Relaxed structures: Cs2AgNbSe4

In Cs2AgNbSe4, one Nb atom in 4 was replaced by Ti, Sn or W. All runs used one cell of 32 atoms, in which the atoms and the lattice relaxed.

Cs2AgNbSe4 (Fddd), relaxed in r2SCAN:
{"group": "Fddd", "origin": 2, "cell": {"a": 6.138, "b": 14.733, "c": 25.602}, "sites": [["Ag", "8b", 0.125, 0.125, 0.625], ["Cs", "16g", 0.125, 0.125, 0.305], ["Nb", "8a", 0.125, 0.125, 0.125], ["Se", "32h", 0.095, 0.2779, 0.4303]]}

Ti substituting for Nb in Cs2AgNbSe4 (Fddd), 1 in 4, spin-polarized, relaxed in r2SCAN:
32
Lattice="-3.0716 -7.3147 -0.0003 -9.2195 7.3167 0.0008 3.0733 -0.0013 -12.8516" pbc="T T T"
Nb 0 -7.314 -12.845
Ag -6.147 -0.001 -12.845
Se -1.361 -5.892 -11.431
Se -1.719 -1.427 -11.445
Se -4.42 1.428 -11.443
Se -4.795 5.886 -11.433
Cs -4.612 -3.657 -11.078
Cs -7.683 3.658 -10.985
Cs -3.07 -0.001 -8.261
Cs -9.216 0 -8.224
Se -3.235 -5.049 -7.857
Se -5.979 -2.266 -7.857
Se 0.199 -2.225 -7.795
Se -6.34 2.228 -7.798
Nb -4.607 -3.657 -6.432
Ag -1.548 -3.619 -6.425
Ag -4.593 3.619 -6.423
Ti -7.681 3.658 -6.419
Se -3.27 -2.221 -5.012
Se -2.87 2.222 -5.011
Se -9.061 2.277 -5.031
Se -6.302 5.034 -5.027
Cs -6.228 0.014 -4.62
Cs 0.087 -0.012 -4.611
Cs -4.601 -3.654 -1.793
Cs -7.695 3.654 -1.834
Se -7.506 -1.433 -1.411
Se -1.348 -1.418 -1.423
Se -10.938 1.44 -1.395
Se -4.796 1.42 -1.434
Nb -6.146 -0.001 -0.008
Ag -3.074 0.002 -0.011

Ti substituting for Nb in Cs2AgNbSe4 (Fddd), 1 in 4, spin-polarized, relaxed in PBEsol:
32
Lattice="-3.0116 -7.1714 0.0002 -9.0348 7.1713 0.0014 3.0133 -0.0004 -12.5686" pbc="T T T"
Nb -0.001 -7.17 -12.561
Ag -6.023 -0.002 -12.558
Se -1.358 -5.75 -11.152
Se -1.661 -1.424 -11.165
Se -4.353 1.424 -11.162
Se -4.675 5.745 -11.152
Cs -4.521 -3.587 -10.839
Cs -7.53 3.587 -10.75
Cs -3.009 0 -8.066
Cs -9.032 -0.001 -8.028
Se -3.147 -4.974 -7.713
Se -5.883 -2.199 -7.713
Se 0.181 -2.153 -7.654
Se -6.199 2.156 -7.656
Nb -4.515 -3.586 -6.29
Ag -1.515 -3.549 -6.285
Ag -4.503 3.548 -6.284
Ti -7.527 3.585 -6.277
Se -3.182 -2.154 -4.875
Se -8.892 2.205 -4.889
Se -2.835 2.155 -4.873
Se -6.161 4.96 -4.885
Cs -6.107 0.007 -4.529
Cs 0.092 -0.007 -4.52
Cs -7.54 3.582 -1.786
Cs -4.508 -3.581 -1.748
Se -7.381 -1.431 -1.405
Se -1.344 -1.413 -1.42
Se -10.697 1.435 -1.389
Se -4.678 1.415 -1.43
Nb -6.025 -0.002 -0.008
Ag -3.014 0.002 -0.01

Sn substituting for Nb in Cs2AgNbSe4 (Fddd), 1 in 4, spin-polarized, relaxed in r2SCAN:
32
Lattice="-3.1316 -7.2625 -0.0007 -9.3957 7.2629 -0.0013 3.1298 -0.0005 -12.802" pbc="T T T"
Nb 3.127 -0.004 -12.793
Se -1.377 -5.849 -11.386
Se -1.767 -1.419 -11.401
Se -4.503 1.414 -11.398
Se -4.892 5.847 -11.386
Cs -4.705 -3.626 -11.046
Cs -7.829 3.627 -10.982
Cs -9.395 -0.001 -8.152
Cs -3.13 -0.001 -8.217
Se -3.338 -5.026 -7.847
Se -6.059 -2.233 -7.844
Se 0.077 -2.185 -7.847
Se -6.337 2.189 -7.847
Nb -4.697 -3.63 -6.408
Ag -1.71 -3.579 -6.411
Sn -7.831 3.631 -6.4
Ag -4.554 3.581 -6.406
Se -3.386 -2.178 -4.98
Se -2.875 2.18 -4.979
Se -9.373 2.255 -4.938
Se -6.29 5.002 -4.931
Cs 0.074 -0.084 -4.612
Cs -6.337 0.085 -4.623
Cs -4.692 -3.63 -1.781
Cs -7.841 3.627 -1.794
Se -7.634 -1.41 -1.42
Se -1.373 -1.42 -1.402
Se -11.163 1.413 -1.405
Se -4.888 1.421 -1.414
Ag -9.397 -0.003 -0.004
Nb -6.262 0.003 -0.009
Ag -3.132 0.002 0

Sn substituting for Nb in Cs2AgNbSe4 (Fddd), 1 in 4, spin-polarized, relaxed in PBEsol:
32
Lattice="-3.0654 -7.1174 -0.0007 -9.2015 7.1198 0.0013 3.0674 -0.0021 -12.5055" pbc="T T T"
Ag -0.002 0.001 -12.504
Nb 3.063 -0.004 -12.499
Se -1.37 -5.707 -11.096
Se -1.703 -1.415 -11.105
Se -4.435 1.406 -11.099
Se -4.764 5.708 -11.093
Cs -4.609 -3.554 -10.791
Cs -7.666 3.557 -10.737
Cs -3.062 -0.002 -7.999
Cs -9.198 0 -7.939
Se -3.243 -4.954 -7.695
Se -5.953 -2.161 -7.689
Se 0.055 -2.107 -7.71
Se -6.181 2.11 -7.71
Nb -4.596 -3.559 -6.259
Ag -1.659 -3.525 -6.256
Sn -7.665 3.559 -6.253
Ag -4.469 3.524 -6.25
Se -3.284 -2.116 -4.834
Se -2.84 2.115 -4.833
Se -9.187 2.165 -4.777
Se -6.144 4.947 -4.769
Cs 0.062 -0.085 -4.529
Cs -6.189 0.086 -4.536
Cs -4.593 -3.556 -1.738
Cs -7.68 3.557 -1.737
Se -7.501 -1.403 -1.419
Se -1.372 -1.415 -1.399
Se -10.907 1.409 -1.406
Se -4.764 1.419 -1.407
Ag -9.202 -0.001 -0.005
Nb -6.134 0.004 -0.006

W substituting for Nb in Cs2AgNbSe4 (Fddd), 1 in 4, spin-polarized, relaxed in r2SCAN:
32
Lattice="-3.076 -7.3557 -0.0003 -9.2264 7.3549 0.0005 3.0757 -0.0004 -12.7675" pbc="T T T"
Nb -3.076 0.002 -12.761
Ag 0 0 -12.759
Se -1.347 -5.924 -11.358
Se -4.796 5.924 -11.361
Se -1.724 -1.427 -11.345
Se -4.435 1.426 -11.348
Cs -4.619 -3.675 -10.984
Cs -7.683 3.674 -10.97
Cs -9.225 -0.002 -8.173
Cs -3.077 0.001 -8.157
Se -3.272 -5.115 -7.801
Se 0.215 -2.259 -7.772
Se -5.958 -2.239 -7.798
Se -6.363 2.254 -7.769
Nb -4.614 -3.678 -6.381
Ag -1.571 -3.687 -6.386
W -7.689 3.675 -6.387
Ag -4.581 3.685 -6.381
Se -3.262 -2.249 -4.964
Se -9.006 2.244 -5.005
Se -2.887 2.249 -4.961
Se -6.374 5.105 -5.001
Cs -6.133 0.015 -4.598
Cs -0.017 -0.016 -4.605
Cs -4.61 -3.676 -1.779
Cs -7.693 3.676 -1.803
Se -7.498 -1.425 -1.417
Se -1.359 -1.433 -1.41
Se -10.95 1.422 -1.427
Se -4.798 1.436 -1.401
Ag -9.227 0 -0.007
Nb 0.001 -0.002 -0.006

W substituting for Nb in Cs2AgNbSe4 (Fddd), 1 in 4, spin-polarized, relaxed in PBEsol:
32
Lattice="-2.9994 -7.2323 -0.001 -9.0093 7.2369 0.0007 3.0019 -0.0027 -12.4771" pbc="T T T"
Nb -3.003 0.001 -12.471
Ag 0 -0.001 -12.471
Se -1.336 -5.804 -11.07
Se -1.658 -1.427 -11.056
Se -4.353 1.425 -11.059
Se -4.662 5.806 -11.071
Cs -4.506 -3.614 -10.748
Cs -7.503 3.617 -10.745
Cs -9.006 0.002 -7.973
Cs -3.004 0.001 -7.959
Se -3.159 -5.047 -7.653
Se -5.848 -2.182 -7.65
Se 0.196 -2.205 -7.636
Se -6.197 2.202 -7.632
Nb -4.502 -3.615 -6.24
Ag -1.499 -3.624 -6.241
W -7.507 3.617 -6.236
Ag -4.506 3.624 -6.236
Se -3.15 -2.188 -4.829
Se -8.816 2.194 -4.846
Se -2.852 2.192 -4.824
Se -6.201 5.039 -4.842
Cs -5.986 0.008 -4.507
Cs -0.018 -0.007 -4.514
Cs -4.498 -3.613 -1.728
Cs -7.511 3.618 -1.732
Se -7.343 -1.422 -1.416
Se -1.35 -1.431 -1.41
Se -10.664 1.427 -1.427
Se -4.66 1.435 -1.401
Ag -9.006 0.004 -0.008
Nb 0 0 -0.006
